Relaxed structures: MgSe

Biaxial strain was applied to MgSe in the (111) plane. Positive strain is tensile. The atoms and the rest of the lattice relaxed, so that the only stress is the imposed one.

MgSe (F-43m), +0.75% biaxial strain in the (111) plane, relaxed in r2SCAN (VASP):
{"group": "R3m", "cell": {"a": 4.231, "c": 10.227}, "sites": [["Mg", "3a", 0, 0, 0.0008], ["Se", "3a", 0, 0, 0.7492]]}

MgSe (F-43m), +0.75% biaxial strain in the (111) plane, relaxed in PBEsol (VASP):
{"group": "R3m", "cell": {"a": 4.229, "c": 10.216}, "sites": [["Mg", "3a", 0, 0, 0.0009], ["Se", "3a", 0, 0, 0.7491]]}

MgSe (F-43m), +0.75% biaxial strain in the (111) plane, relaxed in PBEsol+D3(BJ) (GPAW):
{"group": "R3m", "cell": {"a": 4.184, "c": 10.101}, "sites": [["Mg", "3a", 0, 0, 0.001], ["Se", "3a", 0, 0, 0.749]]}

MgSe (F-43m), +0.75% biaxial strain in the (111) plane, relaxed in HSE06 (VASP):
{"group": "R3m", "cell": {"a": 4.234, "c": 10.235}, "sites": [["Mg", "3a", 0, 0, 0.0008], ["Se", "3a", 0, 0, 0.7492]]}

MgSe (F-43m), +0.75% biaxial strain in the (111) plane, relaxed in PBEsol+D3 (SIESTA):
{"group": "R3m", "cell": {"a": 4.22, "c": 10.186}, "sites": [["Mg", "3a", 0, 0, 0.001], ["Se", "3a", 0, 0, 0.749]]}

MgSe (F-43m), +1.5% biaxial strain in the (111) plane, relaxed in r2SCAN (VASP):
{"group": "R3m", "cell": {"a": 4.262, "c": 10.169}, "sites": [["Mg", "3a", 0, 0, 0.0016], ["Se", "3a", 0, 0, 0.7484]]}

MgSe (F-43m), +1.5% biaxial strain in the (111) plane, relaxed in PBEsol (VASP):
{"group": "R3m", "cell": {"a": 4.26, "c": 10.151}, "sites": [["Mg", "3a", 0, 0, 0.0018], ["Se", "3a", 0, 0, 0.7482]]}

MgSe (F-43m), +1.5% biaxial strain in the (111) plane, relaxed in PBEsol+D3(BJ) (GPAW):
{"group": "R3m", "cell": {"a": 4.215, "c": 10.03}, "sites": [["Mg", "3a", 0, 0, 0.002], ["Se", "3a", 0, 0, 0.748]]}

MgSe (F-43m), +1.5% biaxial strain in the (111) plane, relaxed in HSE06 (VASP):
{"group": "R3m", "cell": {"a": 4.266, "c": 10.177}, "sites": [["Mg", "3a", 0, 0, 0.0016], ["Se", "3a", 0, 0, 0.7484]]}

MgSe (F-43m), +1.5% biaxial strain in the (111) plane, relaxed in PBEsol+D3 (SIESTA):
{"group": "R3m", "cell": {"a": 4.251, "c": 10.114}, "sites": [["Mg", "3a", 0, 0, 0.002], ["Se", "3a", 0, 0, 0.748]]}

MgSe (F-43m), +2.25% biaxial strain in the (111) plane, relaxed in r2SCAN (VASP):
{"group": "R3m", "cell": {"a": 4.294, "c": 10.112}, "sites": [["Mg", "3a", 0, 0, 0.0024], ["Se", "3a", 0, 0, 0.7476]]}

MgSe (F-43m), +2.25% biaxial strain in the (111) plane, relaxed in PBEsol (VASP):
{"group": "R3m", "cell": {"a": 4.292, "c": 10.086}, "sites": [["Mg", "3a", 0, 0, 0.0027], ["Se", "3a", 0, 0, 0.7473]]}

MgSe (F-43m), +2.25% biaxial strain in the (111) plane, relaxed in PBEsol+D3(BJ) (GPAW):
{"group": "R3m", "cell": {"a": 4.246, "c": 9.959}, "sites": [["Mg", "3a", 0, 0, 0.0031], ["Se", "3a", 0, 0, 0.747]]}

MgSe (F-43m), +2.25% biaxial strain in the (111) plane, relaxed in HSE06 (VASP):
{"group": "R3m", "cell": {"a": 4.297, "c": 10.119}, "sites": [["Mg", "3a", 0, 0, 0.0024], ["Se", "3a", 0, 0, 0.7476]]}

MgSe (F-43m), +2.25% biaxial strain in the (111) plane, relaxed in PBEsol+D3 (SIESTA):
{"group": "R3m", "cell": {"a": 4.282, "c": 10.038}, "sites": [["Mg", "3a", 0, 0, 0.0031], ["Se", "3a", 0, 0, 0.7469]]}

MgSe (F-43m), +2.25% biaxial strain in the (111) plane, other dimensions held, relaxed in r2SCAN (VASP):
{"group": "R3m", "cell": {"a": 4.294, "c": 10.286}, "sites": [["Mg", "3a", 0, 0, 0.0013], ["Se", "3a", 0, 0, 0.7487]]}

MgSe (F-43m), +2.25% biaxial strain in the (111) plane, other dimensions held, relaxed in PBEsol (VASP):
{"group": "R3m", "cell": {"a": 4.292, "c": 10.281}, "sites": [["Mg", "3a", 0, 0, 0.0013], ["Se", "3a", 0, 0, 0.7487]]}

MgSe (F-43m), +2.25% biaxial strain in the (111) plane, other dimensions held, relaxed in PBEsol+D3(BJ) (GPAW):
{"group": "R3m", "cell": {"a": 4.246, "c": 10.172}, "sites": [["Mg", "3a", 0, 0, 0.0015], ["Se", "3a", 0, 0, 0.7485]]}

MgSe (F-43m), +2.25% biaxial strain in the (111) plane, other dimensions held, relaxed in HSE06 (VASP):
{"group": "R3m", "cell": {"a": 4.297, "c": 10.295}, "sites": [["Mg", "3a", 0, 0, 0.0012], ["Se", "3a", 0, 0, 0.7488]]}

MgSe (F-43m), +2.25% biaxial strain in the (111) plane, other dimensions held, relaxed in PBEsol+D3 (SIESTA):
{"group": "R3m", "cell": {"a": 4.282, "c": 10.259}, "sites": [["Mg", "3a", 0, 0, 0.0014], ["Se", "3a", 0, 0, 0.7486]]}
